Relaxed structures: RhCu2In

Films of RhCu2In with (100) faces were cut to different thicknesses. Each has the bulk's composition, and bare surfaces. The in-plane lattice was held at the bulk's, and all atoms relaxed.

RhCu2In (I-4m2), relaxed in PBEsol:
{"group": "I-4m2", "cell": {"a": 3.897, "c": 7.379}, "sites": [["Cu", "2a", 0, 0, 0], ["Cu", "2c", 0, 0.5, 0.25], ["In", "2d", 0, 0.5, 0.75], ["Rh", "2b", 0, 0, 0.5]]}

The (100) surface of RhCu2In (I-4m2), 3.9 Å film, relaxed in r2SCAN:
8
Lattice="3.9267 0 0 0 7.3759 0 0 0 14.9483" pbc="T T F"
In 0 1.611 6.162
Cu 1.963 3.897 6.46
Cu 0 5.672 6.661
Rh 1.963 7.259 6.94
Rh 0 3.571 8.009
Cu 1.963 1.984 8.287
Cu 0 0.209 8.489
In 1.963 5.299 8.786

The (100) surface of RhCu2In (I-4m2), 3.9 Å film, relaxed in PBEsol:
8
Lattice="3.8966 0 0 0 7.3787 0 0 0 14.9483" pbc="T T F"
In 0 1.641 6.18
Cu 1.948 3.88 6.483
Cu 0 5.659 6.659
Rh 1.948 7.268 6.909
Rh 0 3.578 8.039
Cu 1.948 1.969 8.289
Cu 0 0.191 8.466
In 1.948 5.33 8.768

The (100) surface of RhCu2In (I-4m2), 5.8 Å film, relaxed in r2SCAN:
12
Lattice="3.9267 0 0 0 7.3759 0 0 0 16.8967" pbc="T T F"
In 0 1.808 6.272
Rh 1.963 0.048 6.624
Cu 0 5.59 6.597
Cu 1.963 3.619 6.693
Cu 0 0.093 8.448
Cu 1.963 1.818 8.448
Rh 0 3.614 8.448
In 1.963 5.535 8.448
Cu 1.963 3.619 10.203
Rh 1.963 0.048 10.273
Cu 0 5.59 10.3
In 0 1.808 10.624

The (100) surface of RhCu2In (I-4m2), 5.8 Å film, relaxed in PBEsol:
12
Lattice="3.8966 0 0 0 7.3787 0 0 0 16.8967" pbc="T T F"
In 0 1.812 6.289
Rh 1.948 0.041 6.636
Cu 0 5.586 6.601
Cu 1.948 3.631 6.698
Cu 0 0.091 8.448
Cu 1.948 1.823 8.448
Rh 0 3.614 8.448
In 1.948 5.535 8.448
Cu 1.948 3.631 10.199
Rh 1.948 0.041 10.261
Cu 0 5.586 10.296
In 0 1.812 10.608

The (100) surface of RhCu2In (I-4m2), 7.8 Å film, relaxed in r2SCAN:
16
Lattice="3.9267 0 0 0 7.3759 0 0 0 18.845" pbc="T T F"
In 0 1.807 6.272
Rh 1.963 0.022 6.602
Cu 0 5.598 6.582
Cu 1.963 3.648 6.658
Cu 0 0.035 8.449
Cu 1.963 1.811 8.433
Rh 0 3.66 8.374
In 1.963 5.546 8.479
In 0 1.858 10.366
Cu 1.963 3.723 10.396
Cu 0 5.499 10.412
Rh 1.963 7.348 10.471
Rh 0 3.71 12.243
Cu 0 7.336 12.187
Cu 1.963 1.91 12.263
In 1.963 5.495 12.573

The (100) surface of RhCu2In (I-4m2), 7.8 Å film, relaxed in PBEsol:
16
Lattice="3.8966 0 0 0 7.3787 0 0 0 18.845" pbc="T T F"
In 0 1.809 6.302
Rh 1.948 0.009 6.624
Cu 0 5.591 6.593
Cu 1.948 3.667 6.672
Cu 1.948 1.816 8.431
Rh 0 3.666 8.385
Cu 0 0.03 8.456
In 1.948 5.547 8.495
In 0 1.857 10.35
Cu 1.948 3.719 10.389
Cu 0 5.506 10.414
Rh 1.948 7.356 10.46
Rh 0 3.699 12.221
Cu 0 7.357 12.173
Cu 1.948 1.902 12.252
In 1.948 5.498 12.543
